Relaxed structures: Nb2AlC

The amount of Ag in Nb2AlC was varied, by putting it in place of one Al atom in cells of 32 and 16 atoms. In each cell the atoms and the lattice relaxed.

Nb2AlC (P63/mmc), relaxed in vdW-DF3-opt1 (Quantum ESPRESSO):
{"group": "P6_3/mmc", "cell": {"a": 3.102, "c": 13.841}, "sites": [["Al", "2c", "1/3", "2/3", 0.25], ["C", "2a", 0, 0, 0], ["Nb", "4f", "1/3", "2/3", 0.5895]]}

Ag substituting for Al in Nb2AlC (P63/mmc), 12.5% Ag, relaxed in r2SCAN (our DFT code):
{"group": "P-6m2", "cell": {"a": 6.222, "c": 14.015}, "sites": [["Ag", "1a", 0, 0, 0], ["Al", "1f", "2/3", "1/3", 0.5], ["Al", "3j", 0.0013, 0.5007, 0], ["Al", "3k", 0.1657, 0.3313, 0.5], ["C", "2h", "1/3", "2/3", 0.2501], ["C", "6n", 0.334, 0.167, 0.2509], ["Nb", "2g", 0, 0, 0.3395], ["Nb", "2i", "2/3", "1/3", 0.1626], ["Nb", "6n", 0.1669, 0.3337, 0.1638], ["Nb", "6n", 0.5001, 0.0003, 0.3401]]}

Ag substituting for Al in Nb2AlC (P63/mmc), 12.5% Ag, relaxed in PBEsol (our DFT code):
{"group": "P-6m2", "cell": {"a": 6.198, "c": 13.893}, "sites": [["Ag", "1a", 0, 0, 0], ["Al", "1f", "2/3", "1/3", 0.5], ["Al", "3j", 0.0002, 0.5001, 0], ["Al", "3k", 0.1657, 0.3314, 0.5], ["C", "2h", "1/3", "2/3", 0.2504], ["C", "6n", 0.334, 0.167, 0.2509], ["Nb", "2g", 0, 0, 0.339], ["Nb", "2i", "2/3", "1/3", 0.1631], ["Nb", "6n", 0.1669, 0.3338, 0.1642], ["Nb", "6n", 0.5001, 0.0003, 0.3396]]}

Ag substituting for Al in Nb2AlC (P63/mmc), 12.5% Ag, relaxed in r2SCAN+SOC (our DFT code):
{"group": "P-6m2", "cell": {"a": 6.223, "c": 14.013}, "sites": [["Ag", "1a", 0, 0, 0], ["Al", "1f", "2/3", "1/3", 0.5], ["Al", "3j", 0.0014, 0.5007, 0], ["Al", "3k", 0.1657, 0.3315, 0.5], ["C", "2h", "1/3", "2/3", 0.2501], ["C", "6n", 0.334, 0.167, 0.2509], ["Nb", "2g", 0, 0, 0.3395], ["Nb", "2i", "2/3", "1/3", 0.1626], ["Nb", "6n", 0.1668, 0.3337, 0.1638], ["Nb", "6n", 0.5001, 0.0003, 0.3401]]}

Ag substituting for Al in Nb2AlC (P63/mmc), 12.5% Ag, relaxed in HSE06 (our DFT code):
{"group": "P-6m2", "cell": {"a": 6.198, "c": 13.954}, "sites": [["Ag", "1a", 0, 0, 0], ["Al", "1f", "2/3", "1/3", 0.5], ["Al", "3j", 0.001, 0.5005, 0], ["Al", "3k", 0.1655, 0.3309, 0.5], ["C", "2h", "1/3", "2/3", 0.2504], ["C", "6n", 0.3339, 0.167, 0.2511], ["Nb", "2g", 0, 0, 0.339], ["Nb", "2i", "2/3", "1/3", 0.1635], ["Nb", "6n", 0.167, 0.3339, 0.1648], ["Nb", "6n", 0.5002, 0.0005, 0.3398]]}

Ag substituting for Al in Nb2AlC (P63/mmc), 25% Ag, relaxed in r2SCAN (our DFT code):
16
Lattice="3.1133 0 0 -1.5567 2.6962 0 0 0 28.0674" pbc="T T T"
Nb 1.557 0.899 1.127
Ag 0 1.797 3.508
Nb 1.557 0.899 5.89
C 0 0 7.081
Nb 0 1.797 8.327
Al 1.557 0.899 10.585
Nb 0 1.797 12.816
C 0 0 14.06
Nb 1.557 0.899 15.304
Al 0 1.797 17.542
Nb 1.557 0.899 19.781
C 0 0 21.024
Nb 0 1.797 22.268
Al 1.557 0.899 24.499
Nb 0 1.797 26.757
C 0 0 28.004

Ag substituting for Al in Nb2AlC (P63/mmc), 25% Ag, relaxed in PBEsol (our DFT code):
16
Lattice="3.0971 0 0 -1.5486 2.6822 0 0 0 27.8315" pbc="T T T"
Nb 1.549 0.894 1.135
Ag 0 1.788 3.479
Nb 1.549 0.894 5.823
C 0 0 7.007
Nb 0 1.788 8.235
Al 1.549 0.894 10.484
Nb 0 1.788 12.705
C 0 0 13.936
Nb 1.549 0.894 15.167
Al 0 1.788 17.395
Nb 1.549 0.894 19.623
C 0 0 20.853
Nb 0 1.788 22.084
Al 1.549 0.894 24.305
Nb 0 1.788 26.554
C 0 0 27.783

Ag substituting for Al in Nb2AlC (P63/mmc), 25% Ag, relaxed in vdW-DF3-opt1 (Quantum ESPRESSO):
16
Lattice="3.1081 0 0 -1.5541 2.6917 0 0 0 27.8368" pbc="T T T"
Nb 1.554 0.897 1.135
Ag 0 1.794 3.48
Nb 1.554 0.897 5.824
C 0 0 7.012
Nb 0 1.794 8.247
Al 1.554 0.897 10.489
Nb 0 1.794 12.703
C 0 0 13.94
Nb 1.554 0.897 15.176
Al 0 1.794 17.398
Nb 1.554 0.897 19.62
C 0 0 20.856
Nb 0 1.794 22.093
Al 1.554 0.897 24.307
Nb 0 1.794 26.549
C 0 0 27.784

Ag substituting for Al in Nb2AlC (P63/mmc), 25% Ag, relaxed in r2SCAN+SOC (our DFT code):
16
Lattice="3.1137 0 0 -1.5569 2.6966 0 0 0 28.0589" pbc="T T T"
Nb 1.557 0.899 1.128
Ag 0 1.798 3.507
Nb 1.557 0.899 5.887
C 0 0 7.077
Nb 0 1.798 8.324
Al 1.557 0.899 10.581
Nb 0 1.798 12.812
C 0 0 14.055
Nb 1.557 0.899 15.299
Al 0 1.798 17.537
Nb 1.557 0.899 19.775
C 0 0 21.018
Nb 0 1.798 22.262
Al 1.557 0.899 24.493
Nb 0 1.798 26.75
C 0 0 27.997

Ag substituting for Al in Nb2AlC (P63/mmc), 25% Ag, relaxed in HSE06 (our DFT code):
16
Lattice="3.1026 0 0 -1.5513 2.6869 0 0 0 27.9752" pbc="T T T"
Nb 1.551 0.896 1.087
Ag 0 1.791 3.497
Nb 1.551 0.896 5.907
C 0 0 7.079
Nb 0 1.791 8.311
Al 1.551 0.896 10.566
Nb 0 1.791 12.796
C 0 0 14.021
Nb 1.551 0.896 15.247
Al 0 1.791 17.484
Nb 1.551 0.896 19.722
C 0 0 20.948
Nb 0 1.791 22.173
Al 1.551 0.896 24.403
Nb 0 1.791 26.658
C 0 0 27.89
